Relaxed structures: Cd5BeS3Te3

Biaxial strain was applied to Cd5BeS3Te3 in the (001) plane. Positive strain is tensile. Indices refer to the conventional cell of the ordered crystal (Cm). The atoms and the rest of the lattice relaxed, so that the only stress is the imposed one.

Cd5BeS3Te3 (Cm), relaxed in r2SCAN (VASP):
{"group": "Cm", "cell": {"a": 16.08, "b": 4.301, "c": 9.956, "beta": 105.03}, "sites": [["Be", "2a", 0.0377, 0, 0.5954], ["Cd", "2a", 0.1027, 0, 0.225], ["Cd", "2a", 0.2087, 0.5, 0.9546], ["Cd", "2a", 0.2819, 0.5, 0.5832], ["Cd", "2a", 0.4098, 0, 0.2908], ["Cd", "2a", 0.4584, 0, 0.8618], ["S", "2a", 0.0873, 0.5, 0.0773], ["S", "2a", 0.4448, 0.5, 0.7149], ["S", "2a", 0.4949, 0.5, 0.3772], ["Te", "2a", 0.1263, 0.5, 0.6665], ["Te", "2a", 0.2677, 0, 0.4025], ["Te", "2a", 0.3259, 0, 0.0047]]}

Cd5BeS3Te3 (Cm), -1.2% biaxial strain in the (001) plane, relaxed in r2SCAN (VASP):
{"group": "Cm", "cell": {"a": 15.89, "b": 4.25, "c": 10.087, "beta": 104.85}, "sites": [["Be", "2a", 0.0387, 0, 0.5961], ["Cd", "2a", 0.1018, 0, 0.2228], ["Cd", "2a", 0.2081, 0.5, 0.9542], ["Cd", "2a", 0.2817, 0.5, 0.5809], ["Cd", "2a", 0.4104, 0, 0.2915], ["Cd", "2a", 0.4568, 0, 0.8608], ["S", "2a", 0.0857, 0.5, 0.0751], ["S", "2a", 0.4442, 0.5, 0.7135], ["S", "2a", 0.4968, 0.5, 0.3804], ["Te", "2a", 0.1277, 0.5, 0.6695], ["Te", "2a", 0.2668, 0, 0.4003], ["Te", "2a", 0.3272, 0, 0.0088]]}

Cd5BeS3Te3 (Cm), -1.2% biaxial strain in the (001) plane, relaxed in PBEsol (GPAW):
{"group": "Cm", "cell": {"a": 15.67, "b": 4.192, "c": 10.004, "beta": 104.94}, "sites": [["Be", "2a", 0.0403, 0, 0.597], ["Cd", "2a", 0.1014, 0, 0.2215], ["Cd", "2a", 0.208, 0.5, 0.9551], ["Cd", "2a", 0.2817, 0.5, 0.58], ["Cd", "2a", 0.4106, 0, 0.2915], ["Cd", "2a", 0.4554, 0, 0.8606], ["S", "2a", 0.085, 0.5, 0.0742], ["S", "2a", 0.4439, 0.5, 0.714], ["S", "2a", 0.4973, 0.5, 0.3797], ["Te", "2a", 0.1285, 0.5, 0.6707], ["Te", "2a", 0.2666, 0, 0.3995], ["Te", "2a", 0.3273, 0, 0.0102]]}

Cd5BeS3Te3 (Cm), -2.4% biaxial strain in the (001) plane, relaxed in r2SCAN (VASP):
{"group": "Cm", "cell": {"a": 15.697, "b": 4.198, "c": 10.215, "beta": 104.65}, "sites": [["Be", "2a", 0.0397, 0, 0.5967], ["Cd", "2a", 0.101, 0, 0.2207], ["Cd", "2a", 0.2074, 0.5, 0.9535], ["Cd", "2a", 0.2815, 0.5, 0.5787], ["Cd", "2a", 0.4112, 0, 0.2921], ["Cd", "2a", 0.455, 0, 0.86], ["S", "2a", 0.0841, 0.5, 0.073], ["S", "2a", 0.4438, 0.5, 0.7125], ["S", "2a", 0.4989, 0.5, 0.3835], ["Te", "2a", 0.1291, 0.5, 0.6722], ["Te", "2a", 0.2659, 0, 0.3982], ["Te", "2a", 0.3284, 0, 0.0129]]}

Cd5BeS3Te3 (Cm), -2.4% biaxial strain in the (001) plane, relaxed in PBEsol (GPAW):
{"group": "Cm", "cell": {"a": 15.479, "b": 4.141, "c": 10.13, "beta": 104.75}, "sites": [["Be", "2a", 0.0411, 0, 0.5975], ["Cd", "2a", 0.1007, 0, 0.2196], ["Cd", "2a", 0.2071, 0.5, 0.9544], ["Cd", "2a", 0.2816, 0.5, 0.5778], ["Cd", "2a", 0.4114, 0, 0.292], ["Cd", "2a", 0.4537, 0, 0.8597], ["S", "2a", 0.0832, 0.5, 0.0722], ["S", "2a", 0.4435, 0.5, 0.713], ["S", "2a", 0.4994, 0.5, 0.3828], ["Te", "2a", 0.1299, 0.5, 0.6734], ["Te", "2a", 0.2658, 0, 0.3975], ["Te", "2a", 0.3285, 0, 0.014]]}

Cd5BeS3Te3 (Cm), -3.6% biaxial strain in the (001) plane, relaxed in r2SCAN (VASP):
{"group": "Cm", "cell": {"a": 15.504, "b": 4.146, "c": 10.339, "beta": 104.44}, "sites": [["Be", "2a", 0.0405, 0, 0.5974], ["Cd", "2a", 0.1004, 0, 0.2189], ["Cd", "2a", 0.2065, 0.5, 0.9524], ["Cd", "2a", 0.2814, 0.5, 0.5765], ["Cd", "2a", 0.4121, 0, 0.2926], ["Cd", "2a", 0.4532, 0, 0.8595], ["S", "2a", 0.0011, 0, 0.3865], ["S", "2a", 0.0825, 0.5, 0.0711], ["S", "2a", 0.4433, 0.5, 0.7118], ["Te", "2a", 0.1304, 0.5, 0.6745], ["Te", "2a", 0.2652, 0, 0.3962], ["Te", "2a", 0.3294, 0, 0.0167]]}

Cd5BeS3Te3 (Cm), -3.6% biaxial strain in the (001) plane, relaxed in PBEsol (GPAW):
{"group": "Cm", "cell": {"a": 15.289, "b": 4.091, "c": 10.254, "beta": 104.55}, "sites": [["Be", "2a", 0.0418, 0, 0.5981], ["Cd", "2a", 0.1, 0, 0.2177], ["Cd", "2a", 0.2062, 0.5, 0.9535], ["Cd", "2a", 0.2815, 0.5, 0.5757], ["Cd", "2a", 0.4123, 0, 0.2924], ["Cd", "2a", 0.4518, 0, 0.8591], ["S", "2a", 0.0017, 0, 0.3858], ["S", "2a", 0.0815, 0.5, 0.0703], ["S", "2a", 0.4431, 0.5, 0.7123], ["Te", "2a", 0.1313, 0.5, 0.6759], ["Te", "2a", 0.2651, 0, 0.3955], ["Te", "2a", 0.3296, 0, 0.0178]]}

Cd5BeS3Te3 (Cm), -3.6% biaxial strain in the (001) plane, other dimensions held, relaxed in r2SCAN (VASP):
{"group": "Cm", "cell": {"a": 15.504, "b": 4.146, "c": 9.931, "beta": 104.53}, "sites": [["Be", "2a", 0.0407, 0, 0.597], ["Cd", "2a", 0.1031, 0, 0.2234], ["Cd", "2a", 0.2054, 0.5, 0.9561], ["Cd", "2a", 0.282, 0.5, 0.5819], ["Cd", "2a", 0.4131, 0, 0.2882], ["Cd", "2a", 0.4542, 0, 0.8587], ["S", "2a", 0.0817, 0.5, 0.0751], ["S", "2a", 0.4444, 0.5, 0.7126], ["S", "2a", 0.4988, 0.5, 0.3825], ["Te", "2a", 0.1282, 0.5, 0.6711], ["Te", "2a", 0.2684, 0, 0.3985], ["Te", "2a", 0.326, 0, 0.0089]]}

Cd5BeS3Te3 (Cm), -3.6% biaxial strain in the (001) plane, other dimensions held, relaxed in PBEsol (GPAW):
{"group": "Cm", "cell": {"a": 15.289, "b": 4.091, "c": 9.849, "beta": 104.61}, "sites": [["Be", "2a", 0.0426, 0, 0.5982], ["Cd", "2a", 0.1025, 0, 0.2216], ["Cd", "2a", 0.2051, 0.5, 0.9576], ["Cd", "2a", 0.282, 0.5, 0.5804], ["Cd", "2a", 0.4137, 0, 0.2887], ["Cd", "2a", 0.4522, 0, 0.8578], ["S", "2a", 0.0802, 0.5, 0.0738], ["S", "2a", 0.4442, 0.5, 0.7127], ["S", "2a", 0.4997, 0.5, 0.3825], ["Te", "2a", 0.1295, 0.5, 0.673], ["Te", "2a", 0.2682, 0, 0.397], ["Te", "2a", 0.3261, 0, 0.0107]]}
